Relaxed structures: HfZrO4

In HfZrO4, every Hf atom was replaced by Si, Ti or Ge. Each began in the structure of HfZrO4, and the atoms and the lattice relaxed within its symmetry.

SiZrO4 (Pmmn), unstable to distortion according to a learned potential, relaxed in LDA (Quantum ESPRESSO):
{"group": "Pmmn", "origin": 2, "cell": {"a": 3.083, "b": 3.524, "c": 10.864}, "sites": [["O", "2b", 0.25, 0.75, 0.0282], ["O", "2b", 0.25, 0.75, 0.304], ["O", "2b", 0.25, 0.75, 0.5647], ["O", "2b", 0.25, 0.75, 0.7801], ["Si", "2a", 0.25, 0.25, 0.3615], ["Zr", "2a", 0.25, 0.25, 0.8648]]}

TiZrO4 (Pmmn), unstable to distortion according to a learned potential, relaxed in LDA (Quantum ESPRESSO):
{"group": "Pmmn", "origin": 2, "cell": {"a": 3.44, "b": 3.469, "c": 10.138}, "sites": [["O", "2b", 0.25, 0.75, 0.0267], ["O", "2b", 0.25, 0.75, 0.2918], ["O", "2b", 0.25, 0.75, 0.5335], ["O", "2b", 0.25, 0.75, 0.7697], ["Ti", "2a", 0.25, 0.25, 0.3794], ["Zr", "2a", 0.25, 0.25, 0.8699]]}

TiZrO4 (Pmmn), held on the lattice of HfZrO4, relaxed in LDA (Quantum ESPRESSO):
{"group": "Pmmn", "origin": 2, "cell": {"a": 3.547, "b": 3.547, "c": 10.194}, "sites": [["O", "2b", 0.25, 0.75, 0.0309], ["O", "2b", 0.25, 0.75, 0.2946], ["O", "2b", 0.25, 0.75, 0.5373], ["O", "2b", 0.25, 0.75, 0.7743], ["Ti", "2a", 0.25, 0.25, 0.6206], ["Zr", "2a", 0.25, 0.25, 0.1293]]}
